Computed properties of YAgOTe (R-3m)

This crystal was modelled from YAgOSe (R-3m) by replacing Se by Te.

Method
Our DFT code relaxed the cell in HSE06, with our DFT code's soft PAW datasets, plane waves to 420 eV, Gaussian smearing of 0.02 eV, and energies, forces and stresses corrected to twice the k-points along each axis by r2SCAN's change. That geometry also served for G0W0@HSE06 (VASP). A copy was also relaxed with r2SCAN (our DFT code).

Computing times, on virtual CPUs of a shared AMD EPYC server
Method | k-points | One run
HSE06 (our DFT code) | 6×6×6 | 40 s on 6 CPUs
r2SCAN (our DFT code) | 8×8×8 | 86 s on 1 CPU
TASK (VASP) | 8×8×8 | not given
DSH+SOC (our DFT code) | 4×4×4 | 4.2 min on 6 CPUs
G0W0@HSE06 (VASP) | 3×3×3 | not given
evGW0@r2SCAN (VASP) | 3×3×3 | not given
One run is the wall time to compute the 8-atom cell from scratch, at fixed geometry with those k-points, plus any analysis of its bands, orbitals and charges, which differs between methods. One run of DSH+SOC (our DFT code) leaves out the run for its permittivity. Semilocal runs correct the energies, forces and stresses of HSE06 (our DFT code) for a coarse k-mesh, and a single run's time leaves them out.

The G0W0@HSE06 gap is rough, as its basis and k-mesh aren't fully converged. Spin-orbit coupling is left out of the properties listed below, though the crystal holds Te.

Structure
The crystal is trigonal (R-3m). Its primitive cell in extended XYZ format, in Å:
8
Lattice="2.0619 3.5714 0 -2.0619 3.5714 0 0 -2.3809 11.3448" pbc="T T T"
O 0 0 10.518
O 0 4.762 0.827
Te 0 0 3.443
Te 0 4.762 7.902
Y 0 2.381 1.336
Y 0 2.381 10.009
Ag 0 0 6.436
Ag 0 4.762 4.909

Properties
Band gap (eV): HSE06 gives 0.84, G0W0@HSE06 gives 1.10, r2SCAN gives 0.47
Formation energy (eV/atom): HSE06 gives −1.866, r2SCAN gives −1.912
Volume per atom (Å³): HSE06 gives 20.89, r2SCAN gives 20.91
Harmonic-mean electron mass (m_e): r2SCAN gives 0.315

The self-consistent evGW0@r2SCAN in the program VASP gives a band gap of 0.93 eV. All-electron LDA in the program FLEUR disagrees on the band gap, giving 0.00 eV. PBEsol in our DFT code disagrees on the band gap, giving 0.02 eV. mBJ in the program VASP has no result, as it failed a test of convergence.

Stability
At 0 K, HSE06 finds no imaginary vibration at the zone centre.